Computed properties of Ba6N2AsP (Fm-3m)

This crystal was modelled from Sr3NBi (Pm-3m) by replacing Sr by Ba, then replacing Bi by As, then replacing 50% of the As by P in an ordered pattern.

The geometry is from r2SCAN (VASP, 520 eV cutoff) under symmetry constraints. Single-point runs followed with the hybrid HSEsol (VASP). Values from PBEsol (VASP) follow a separate relaxation.

Computing times, on virtual CPUs of a shared Intel Xeon server
Method | k-points | One run
r2SCAN (VASP) | 5×5×5 | 4.6 min on 4 CPUs
PBEsol (VASP) | 5×5×5 | 3.6 min on 1 CPU
mBJ (VASP) | 5×5×5 | 34 min on 1 CPU
HSEsol (VASP) | 3×3×3 | 5.6 min on 8 CPUs
One run is the wall time to compute the 10-atom cell from scratch, at fixed geometry with those k-points, plus any analysis of its bands, orbitals and charges, which differs between methods.

A machine-learned potential finds that this structure, once disturbed, distorts and gains at least 78 meV per atom. The formation energy's elemental references include orthorhombic P.

The crystal is cubic (Fm-3m). Its primitive cell in fractional coordinates:
a, b, c = 7.629, 7.629, 7.629 Å; α, β, γ = 120°, 120°, 60°
N 0.25 0.25 0.75
N 0.75 0.75 0.25
Ba 0 0 0.5
Ba 0.5 0.5 0
Ba 0.5 0 0.5
Ba 0 0.5 0
Ba 0 0.5 0.5
Ba 0.5 0 0
P 0 0 0
As 0.5 0.5 0.5

Ba has 2 As at 3.81, 2 N at 2.70 and 2 P at 3.81 Å.

At 0 K, r2SCAN finds it unstable, with imaginary vibration at the zone centre (down to 185i cm⁻¹).

Band gap (eV): r2SCAN gives 0.23, HSEsol gives 0.67, PBEsol gives 0.00
Formation energy (eV/atom): r2SCAN gives −0.908, PBEsol gives −0.758
Volume per atom (Å³): r2SCAN gives 31.40, PBEsol gives 30.25
Bulk modulus (GPa): PBEsol gives 43
Shear modulus (GPa): PBEsol gives 28
Debye temperature from elasticity (K): PBEsol gives 243

The r2SCAN gap is so narrow that the bands may be crossed or inverted.